Relaxed structures: Ga2Al3PAs4

One point defect at a time was put into Ga2Al3PAs4: Al-on-P antisite; As-on-P antisite; As vacancy (site 4 of 4). The perfect cell has 70 atoms. Its lattice was held, and the atoms relaxed.

Ga2Al3PAs4 (R3m), relaxed in r2SCAN+D3(BJ)-ATM:
{"group": "R3m", "cell": {"a": 3.969, "c": 48.597}, "sites": [["Al", "3a", 0, 0, 0.1993], ["Al", "3a", 0, 0, 0.6001], ["Al", "3a", 0, 0, 0.7985], ["As", "3a", 0, 0, 0.1489], ["As", "3a", 0, 0, 0.3511], ["As", "3a", 0, 0, 0.5497], ["As", "3a", 0, 0, 0.9504], ["Ga", "3a", 0, 0, 0.0007], ["Ga", "3a", 0, 0, 0.4013], ["P", "3a", 0, 0, 0.7499]]}

A neutral Al-on-P antisite in Ga2Al3PAs4 (R3m), 70-atom cell, relaxed in HSE06:
{"group": "R3", "cell": {"a": 10.555, "c": 48.824}, "sites": [["Al", "3a", 0, 0, 0.1994], ["Al", "3a", 0, 0, 0.6003], ["Al", "3a", 0, 0, 0.7447], ["Al", "3a", 0, 0, 0.8056], ["Al", "9b", 0.0468, 0.2342, 0.4644], ["Al", "9b", 0.0481, 0.2392, 0.866], ["Al", "9b", 0.0481, 0.2389, 0.2669], ["Al", "9b", 0.1413, 0.7089, 0.7978], ["Al", "9b", 0.1432, 0.7138, 0.1993], ["Al", "9b", 0.1433, 0.7147, 0.6001], ["As", "3a", 0, 0, 0.1492], ["As", "3a", 0, 0, 0.3507], ["As", "3a", 0, 0, 0.5498], ["As", "3a", 0, 0, 0.9502], ["As", "9b", 0.0467, 0.2378, 0.0175], ["As", "9b", 0.0478, 0.2377, 0.6172], ["As", "9b", 0.0485, 0.2385, 0.2163], ["As", "9b", 0.0494, 0.2441, 0.8149], ["As", "9b", 0.1418, 0.7149, 0.3517], ["As", "9b", 0.143, 0.7148, 0.95], ["As", "9b", 0.1432, 0.7141, 0.1491], ["As", "9b", 0.1433, 0.7145, 0.5494], ["Ga", "3a", 0, 0, 0.0007], ["Ga", "3a", 0, 0, 0.401], ["Ga", "9b", 0.0407, 0.2347, 0.0679], ["Ga", "9b", 0.0476, 0.2366, 0.6679], ["Ga", "9b", 0.1344, 0.7182, 0.4033], ["Ga", "9b", 0.1427, 0.7145, 0.0006], ["P", "9b", 0.0412, 0.2316, 0.4162], ["P", "9b", 0.141, 0.7053, 0.7496]]}

A neutral Al-on-P antisite in Ga2Al3PAs4 (R3m), 70-atom cell, relaxed in PBEsol:
{"group": "R3", "cell": {"a": 10.526, "c": 48.707}, "sites": [["Al", "3a", 0, 0, 0.1976], ["Al", "3a", 0, 0, 0.2551], ["Al", "3a", 0, 0, 0.3996], ["Al", "3a", 0, 0, 0.8005], ["Al", "9b", 0.043, 0.8084, 0.869], ["Al", "9b", 0.0473, 0.8098, 0.4674], ["Al", "9b", 0.0481, 0.81, 0.0665], ["Al", "9b", 0.1422, 0.4277, 0.3997], ["Al", "9b", 0.1428, 0.4282, 0.801], ["Al", "9b", 0.1451, 0.432, 0.2023], ["As", "3a", 0, 0, 0.0496], ["As", "3a", 0, 0, 0.45], ["As", "3a", 0, 0, 0.6492], ["As", "3a", 0, 0, 0.8508], ["As", "9b", 0.047, 0.8095, 0.5177], ["As", "9b", 0.0478, 0.8094, 0.7164], ["As", "9b", 0.0479, 0.81, 0.1172], ["As", "9b", 0.0481, 0.8088, 0.3146], ["As", "9b", 0.1396, 0.4238, 0.852], ["As", "9b", 0.1423, 0.4288, 0.649], ["As", "9b", 0.1426, 0.4281, 0.4503], ["As", "9b", 0.1435, 0.4289, 0.0491], ["Ga", "3a", 0, 0, 0.599], ["Ga", "3a", 0, 0, 0.9992], ["Ga", "9b", 0.0478, 0.8093, 0.6659], ["Ga", "9b", 0.0518, 0.801, 0.2631], ["Ga", "9b", 0.1391, 0.4323, 0.5988], ["Ga", "9b", 0.1443, 0.4301, 0.9986], ["P", "9b", 0.0382, 0.8073, 0.9173], ["P", "9b", 0.1426, 0.4351, 0.2506]]}

A neutral Al-on-P antisite in Ga2Al3PAs4 (R3m), 70-atom cell, relaxed in r2SCAN:
{"group": "R3", "cell": {"a": 10.539, "c": 48.797}, "sites": [["Al", "3a", 0, 0, 0.1994], ["Al", "3a", 0, 0, 0.6003], ["Al", "3a", 0, 0, 0.7449], ["Al", "3a", 0, 0, 0.8037], ["Al", "9b", 0.0466, 0.2346, 0.4644], ["Al", "9b", 0.048, 0.2389, 0.2669], ["Al", "9b", 0.048, 0.2388, 0.8659], ["Al", "9b", 0.1416, 0.7096, 0.7978], ["Al", "9b", 0.1432, 0.7139, 0.1993], ["Al", "9b", 0.1432, 0.7147, 0.6002], ["As", "3a", 0, 0, 0.1492], ["As", "3a", 0, 0, 0.3507], ["As", "3a", 0, 0, 0.5499], ["As", "3a", 0, 0, 0.9503], ["As", "9b", 0.0467, 0.2378, 0.0176], ["As", "9b", 0.0478, 0.2378, 0.6173], ["As", "9b", 0.0482, 0.2385, 0.2164], ["As", "9b", 0.0492, 0.243, 0.8149], ["As", "9b", 0.1419, 0.7148, 0.3517], ["As", "9b", 0.1429, 0.7146, 0.9502], ["As", "9b", 0.143, 0.7138, 0.1491], ["As", "9b", 0.1432, 0.7145, 0.5495], ["Ga", "3a", 0, 0, 0.0008], ["Ga", "3a", 0, 0, 0.401], ["Ga", "9b", 0.0408, 0.2347, 0.0679], ["Ga", "9b", 0.0476, 0.2368, 0.6679], ["Ga", "9b", 0.1347, 0.7181, 0.4032], ["Ga", "9b", 0.1429, 0.7147, 0.0007], ["P", "9b", 0.0415, 0.2319, 0.4162], ["P", "9b", 0.1407, 0.7054, 0.7496]]}

A neutral Al-on-P antisite in Ga2Al3PAs4 (R3m), 70-atom cell, relaxed in r2SCAN+D3(BJ)-ATM:
{"group": "R3", "cell": {"a": 10.5, "c": 48.597}, "sites": [["Al", "3a", 0, 0, 0.1968], ["Al", "3a", 0, 0, 0.255], ["Al", "3a", 0, 0, 0.3996], ["Al", "3a", 0, 0, 0.8006], ["Al", "9b", 0.0429, 0.8083, 0.8688], ["Al", "9b", 0.0472, 0.8099, 0.4674], ["Al", "9b", 0.048, 0.8099, 0.0665], ["Al", "9b", 0.1424, 0.4278, 0.3997], ["Al", "9b", 0.1426, 0.428, 0.8008], ["Al", "9b", 0.1452, 0.4321, 0.2022], ["As", "3a", 0, 0, 0.0497], ["As", "3a", 0, 0, 0.4501], ["As", "3a", 0, 0, 0.6493], ["As", "3a", 0, 0, 0.8507], ["As", "9b", 0.0471, 0.8096, 0.5176], ["As", "9b", 0.0479, 0.8099, 0.1172], ["As", "9b", 0.0479, 0.8095, 0.7165], ["As", "9b", 0.0481, 0.8086, 0.3149], ["As", "9b", 0.1395, 0.4237, 0.8518], ["As", "9b", 0.1423, 0.4289, 0.6491], ["As", "9b", 0.1429, 0.4281, 0.4503], ["As", "9b", 0.1434, 0.4289, 0.0493], ["Ga", "3a", 0, 0, 0.599], ["Ga", "3a", 0, 0, 0.9993], ["Ga", "9b", 0.048, 0.8095, 0.666], ["Ga", "9b", 0.0515, 0.8014, 0.2633], ["Ga", "9b", 0.1392, 0.4321, 0.5988], ["Ga", "9b", 0.1442, 0.4299, 0.9988], ["P", "9b", 0.0386, 0.8074, 0.9171], ["P", "9b", 0.1429, 0.4348, 0.2505]]}

A neutral As-on-P antisite in Ga2Al3PAs4 (R3m), 70-atom cell, relaxed in HSE06:
{"group": "R3", "cell": {"a": 10.555, "c": 48.824}, "sites": [["Al", "3a", 0, 0, 0.1993], ["Al", "3a", 0, 0, 0.6001], ["Al", "3a", 0, 0, 0.7999], ["Al", "9b", 0.0477, 0.2381, 0.4652], ["Al", "9b", 0.0478, 0.2389, 0.8661], ["Al", "9b", 0.0482, 0.2384, 0.2667], ["Al", "9b", 0.1426, 0.7139, 0.7985], ["Al", "9b", 0.1427, 0.714, 0.1993], ["Al", "9b", 0.1429, 0.7144, 0.6001], ["As", "3a", 0, 0, 0.1489], ["As", "3a", 0, 0, 0.351], ["As", "3a", 0, 0, 0.5497], ["As", "3a", 0, 0, 0.75], ["As", "3a", 0, 0, 0.9503], ["As", "9b", 0.0474, 0.238, 0.0177], ["As", "9b", 0.0476, 0.238, 0.617], ["As", "9b", 0.048, 0.2395, 0.8159], ["As", "9b", 0.0483, 0.2382, 0.2164], ["As", "9b", 0.142, 0.7146, 0.3508], ["As", "9b", 0.143, 0.7142, 0.1489], ["As", "9b", 0.143, 0.7144, 0.5497], ["As", "9b", 0.1433, 0.7149, 0.9502], ["Ga", "3a", 0, 0, 0.0007], ["Ga", "3a", 0, 0, 0.4014], ["Ga", "9b", 0.0462, 0.2373, 0.068], ["Ga", "9b", 0.0477, 0.2382, 0.6674], ["Ga", "9b", 0.1382, 0.7158, 0.401], ["Ga", "9b", 0.1436, 0.7149, 0.0005], ["P", "9b", 0.0462, 0.2368, 0.4167], ["P", "9b", 0.1426, 0.7125, 0.75]]}

A neutral As-on-P antisite in Ga2Al3PAs4 (R3m), 70-atom cell, relaxed in PBEsol:
{"group": "R3", "cell": {"a": 10.526, "c": 48.707}, "sites": [["Al", "3a", 0, 0, 0.2002], ["Al", "3a", 0, 0, 0.3998], ["Al", "3a", 0, 0, 0.8008], ["Al", "9b", 0.0472, 0.8092, 0.8683], ["Al", "9b", 0.0473, 0.8094, 0.4674], ["Al", "9b", 0.0477, 0.8096, 0.0665], ["Al", "9b", 0.1423, 0.4277, 0.8005], ["Al", "9b", 0.1429, 0.4286, 0.2016], ["Al", "9b", 0.1432, 0.4283, 0.3998], ["As", "3a", 0, 0, 0.0495], ["As", "3a", 0, 0, 0.2502], ["As", "3a", 0, 0, 0.4502], ["As", "3a", 0, 0, 0.6489], ["As", "3a", 0, 0, 0.8511], ["As", "9b", 0.0475, 0.8097, 0.5178], ["As", "9b", 0.0477, 0.8097, 0.1169], ["As", "9b", 0.048, 0.8087, 0.3158], ["As", "9b", 0.0483, 0.81, 0.7163], ["As", "9b", 0.1418, 0.4271, 0.8508], ["As", "9b", 0.1428, 0.4287, 0.6489], ["As", "9b", 0.1429, 0.4287, 0.0495], ["As", "9b", 0.1436, 0.4285, 0.4502], ["Ga", "3a", 0, 0, 0.5986], ["Ga", "3a", 0, 0, 0.9992], ["Ga", "9b", 0.0483, 0.8103, 0.6661], ["Ga", "9b", 0.0492, 0.8047, 0.2657], ["Ga", "9b", 0.1422, 0.4294, 0.5987], ["Ga", "9b", 0.1429, 0.4285, 0.9992], ["P", "9b", 0.0457, 0.8092, 0.9169], ["P", "9b", 0.1427, 0.4299, 0.2502]]}

A neutral As-on-P antisite in Ga2Al3PAs4 (R3m), 70-atom cell, relaxed in r2SCAN:
{"group": "R3", "cell": {"a": 10.539, "c": 48.797}, "sites": [["Al", "3a", 0, 0, 0.1993], ["Al", "3a", 0, 0, 0.6001], ["Al", "3a", 0, 0, 0.7999], ["Al", "9b", 0.0476, 0.2381, 0.4652], ["Al", "9b", 0.0478, 0.2389, 0.8662], ["Al", "9b", 0.0482, 0.2383, 0.2668], ["Al", "9b", 0.1426, 0.7139, 0.7985], ["Al", "9b", 0.1427, 0.714, 0.1993], ["Al", "9b", 0.1429, 0.7144, 0.6001], ["As", "3a", 0, 0, 0.1489], ["As", "3a", 0, 0, 0.351], ["As", "3a", 0, 0, 0.5498], ["As", "3a", 0, 0, 0.7499], ["As", "3a", 0, 0, 0.9504], ["As", "9b", 0.0474, 0.238, 0.0177], ["As", "9b", 0.0476, 0.238, 0.6171], ["As", "9b", 0.048, 0.2394, 0.8159], ["As", "9b", 0.0483, 0.2382, 0.2165], ["As", "9b", 0.1421, 0.7146, 0.3508], ["As", "9b", 0.1429, 0.7142, 0.1489], ["As", "9b", 0.143, 0.7144, 0.5498], ["As", "9b", 0.1433, 0.7149, 0.9503], ["Ga", "3a", 0, 0, 0.0007], ["Ga", "3a", 0, 0, 0.4013], ["Ga", "9b", 0.0462, 0.2373, 0.0679], ["Ga", "9b", 0.0477, 0.2382, 0.6674], ["Ga", "9b", 0.1382, 0.7158, 0.4009], ["Ga", "9b", 0.1436, 0.7149, 0.0005], ["P", "9b", 0.0463, 0.2368, 0.4166], ["P", "9b", 0.1426, 0.7125, 0.7499]]}

A neutral As-on-P antisite in Ga2Al3PAs4 (R3m), 70-atom cell, relaxed in r2SCAN+D3(BJ)-ATM:
{"group": "R3", "cell": {"a": 10.5, "c": 48.597}, "sites": [["Al", "3a", 0, 0, 0.2001], ["Al", "3a", 0, 0, 0.3998], ["Al", "3a", 0, 0, 0.8007], ["Al", "9b", 0.0472, 0.8092, 0.8682], ["Al", "9b", 0.0473, 0.8094, 0.4674], ["Al", "9b", 0.0477, 0.8096, 0.0665], ["Al", "9b", 0.1423, 0.4278, 0.8005], ["Al", "9b", 0.1429, 0.4286, 0.2015], ["Al", "9b", 0.1432, 0.4283, 0.3999], ["As", "3a", 0, 0, 0.0496], ["As", "3a", 0, 0, 0.2501], ["As", "3a", 0, 0, 0.4502], ["As", "3a", 0, 0, 0.649], ["As", "3a", 0, 0, 0.8511], ["As", "9b", 0.0475, 0.8096, 0.5177], ["As", "9b", 0.0477, 0.8097, 0.1169], ["As", "9b", 0.0479, 0.8087, 0.3159], ["As", "9b", 0.0482, 0.81, 0.7164], ["As", "9b", 0.1419, 0.4272, 0.8508], ["As", "9b", 0.1428, 0.4287, 0.649], ["As", "9b", 0.1429, 0.4287, 0.0496], ["As", "9b", 0.1435, 0.4285, 0.4502], ["Ga", "3a", 0, 0, 0.5987], ["Ga", "3a", 0, 0, 0.9993], ["Ga", "9b", 0.0483, 0.8103, 0.6661], ["Ga", "9b", 0.0492, 0.8049, 0.2657], ["Ga", "9b", 0.1422, 0.4294, 0.5987], ["Ga", "9b", 0.1429, 0.4285, 0.9993], ["P", "9b", 0.0459, 0.8093, 0.9168], ["P", "9b", 0.1428, 0.4299, 0.2501]]}

A neutral As vacancy (site 4 of 4) in Ga2Al3PAs4 (R3m), 70-atom cell, spin-polarized, relaxed in HSE06:
{"group": "R3", "cell": {"a": 10.555, "c": 48.824}, "sites": [["Al", "3a", 0, 0, 0.1994], ["Al", "3a", 0, 0, 0.6003], ["Al", "3a", 0, 0, 0.7984], ["Al", "9b", 0.047, 0.2372, 0.4652], ["Al", "9b", 0.0473, 0.2382, 0.8656], ["Al", "9b", 0.0559, 0.2426, 0.267], ["Al", "9b", 0.142, 0.7136, 0.1998], ["Al", "9b", 0.1425, 0.7139, 0.7985], ["Al", "9b", 0.1655, 0.7068, 0.6002], ["As", "3a", 0, 0, 0.149], ["As", "3a", 0, 0, 0.3506], ["As", "3a", 0, 0, 0.5501], ["As", "9b", 0.0465, 0.2348, 0.0177], ["As", "9b", 0.0475, 0.2384, 0.8154], ["As", "9b", 0.0482, 0.2384, 0.2166], ["As", "9b", 0.0568, 0.247, 0.617], ["As", "9b", 0.1423, 0.7135, 0.1493], ["As", "9b", 0.1426, 0.7145, 0.3509], ["As", "9b", 0.1435, 0.7252, 0.9503], ["As", "9b", 0.1449, 0.7134, 0.5499], ["Ga", "3a", 0, 0, 0.4012], ["Ga", "3a", 0, 0, 0.9971], ["Ga", "9b", 0.0473, 0.2374, 0.0681], ["Ga", "9b", 0.048, 0.2398, 0.6676], ["Ga", "9b", 0.1429, 0.7148, 0.4013], ["Ga", "9b", 0.1437, 0.7172, 0.0008], ["P", "3a", 0, 0, 0.7499], ["P", "9b", 0.0474, 0.2376, 0.4167], ["P", "9b", 0.1425, 0.7141, 0.75]]}

A neutral As vacancy (site 4 of 4) in Ga2Al3PAs4 (R3m), 70-atom cell, spin-polarized, relaxed in PBEsol:
{"group": "R3", "cell": {"a": 10.526, "c": 48.707}, "sites": [["Al", "3a", 0, 0, 0.2017], ["Al", "3a", 0, 0, 0.3995], ["Al", "3a", 0, 0, 0.8006], ["Al", "9b", 0.0388, 0.8363, 0.0657], ["Al", "9b", 0.0465, 0.808, 0.4667], ["Al", "9b", 0.0472, 0.8091, 0.8683], ["Al", "9b", 0.1427, 0.429, 0.8009], ["Al", "9b", 0.1427, 0.4297, 0.2016], ["Al", "9b", 0.1469, 0.4232, 0.3995], ["As", "3a", 0, 0, 0.4499], ["As", "3a", 0, 0, 0.6494], ["As", "3a", 0, 0, 0.851], ["As", "9b", 0.0462, 0.8084, 0.5173], ["As", "9b", 0.0465, 0.8119, 0.1162], ["As", "9b", 0.0478, 0.8091, 0.3158], ["As", "9b", 0.0596, 0.8102, 0.7162], ["As", "9b", 0.1424, 0.4282, 0.8513], ["As", "9b", 0.143, 0.4282, 0.45], ["As", "9b", 0.1439, 0.4189, 0.0495], ["As", "9b", 0.1463, 0.4337, 0.6493], ["Ga", "3a", 0, 0, 0.0047], ["Ga", "3a", 0, 0, 0.5989], ["Ga", "9b", 0.0484, 0.8098, 0.2655], ["Ga", "9b", 0.0509, 0.8107, 0.6658], ["Ga", "9b", 0.1414, 0.427, 0.9991], ["Ga", "9b", 0.1438, 0.43, 0.5989], ["P", "3a", 0, 0, 0.2504], ["P", "9b", 0.0474, 0.8091, 0.9169], ["P", "9b", 0.1427, 0.4292, 0.2503]]}

A neutral As vacancy (site 4 of 4) in Ga2Al3PAs4 (R3m), 70-atom cell, spin-polarized, relaxed in r2SCAN:
{"group": "R3", "cell": {"a": 10.539, "c": 48.797}, "sites": [["Al", "3a", 0, 0, 0.1994], ["Al", "3a", 0, 0, 0.6004], ["Al", "3a", 0, 0, 0.7984], ["Al", "9b", 0.047, 0.2372, 0.4652], ["Al", "9b", 0.0473, 0.2382, 0.8657], ["Al", "9b", 0.0556, 0.2425, 0.2671], ["Al", "9b", 0.142, 0.7136, 0.1998], ["Al", "9b", 0.1425, 0.7139, 0.7985], ["Al", "9b", 0.1649, 0.707, 0.6003], ["As", "3a", 0, 0, 0.149], ["As", "3a", 0, 0, 0.3506], ["As", "3a", 0, 0, 0.5501], ["As", "9b", 0.0464, 0.2344, 0.0176], ["As", "9b", 0.0475, 0.2384, 0.8154], ["As", "9b", 0.0482, 0.2384, 0.2166], ["As", "9b", 0.0565, 0.2466, 0.6171], ["As", "9b", 0.1422, 0.7135, 0.1493], ["As", "9b", 0.1426, 0.7145, 0.3508], ["As", "9b", 0.1435, 0.7247, 0.9504], ["As", "9b", 0.1449, 0.7134, 0.55], ["Ga", "3a", 0, 0, 0.4011], ["Ga", "3a", 0, 0, 0.9967], ["Ga", "9b", 0.0473, 0.2373, 0.0679], ["Ga", "9b", 0.0479, 0.2398, 0.6676], ["Ga", "9b", 0.1429, 0.7148, 0.4012], ["Ga", "9b", 0.1438, 0.7172, 0.0009], ["P", "3a", 0, 0, 0.7498], ["P", "9b", 0.0473, 0.2376, 0.4166], ["P", "9b", 0.1425, 0.7141, 0.7499]]}

A neutral As vacancy (site 4 of 4) in Ga2Al3PAs4 (R3m), 70-atom cell, spin-polarized, relaxed in r2SCAN+D3(BJ)-ATM:
{"group": "R3", "cell": {"a": 10.5, "c": 48.597}, "sites": [["Al", "3a", 0, 0, 0.2016], ["Al", "3a", 0, 0, 0.3996], ["Al", "3a", 0, 0, 0.8006], ["Al", "9b", 0.0398, 0.8335, 0.0662], ["Al", "9b", 0.0467, 0.8084, 0.4668], ["Al", "9b", 0.0472, 0.8092, 0.8682], ["Al", "9b", 0.1425, 0.4285, 0.801], ["Al", "9b", 0.143, 0.4295, 0.2015], ["Al", "9b", 0.1467, 0.4239, 0.3996], ["As", "3a", 0, 0, 0.4499], ["As", "3a", 0, 0, 0.6494], ["As", "3a", 0, 0, 0.851], ["As", "9b", 0.0466, 0.8088, 0.5173], ["As", "9b", 0.0467, 0.8117, 0.1165], ["As", "9b", 0.0479, 0.8093, 0.3158], ["As", "9b", 0.0587, 0.8102, 0.7163], ["As", "9b", 0.1424, 0.4282, 0.8513], ["As", "9b", 0.1432, 0.4282, 0.45], ["As", "9b", 0.1434, 0.4195, 0.0496], ["As", "9b", 0.1456, 0.4327, 0.6491], ["Ga", "3a", 0, 0, 0.0036], ["Ga", "3a", 0, 0, 0.599], ["Ga", "9b", 0.0482, 0.8097, 0.2655], ["Ga", "9b", 0.0506, 0.8105, 0.6658], ["Ga", "9b", 0.1415, 0.4269, 0.9991], ["Ga", "9b", 0.1435, 0.4296, 0.5988], ["P", "3a", 0, 0, 0.2503], ["P", "9b", 0.0474, 0.8091, 0.9168], ["P", "9b", 0.1429, 0.4291, 0.2502]]}
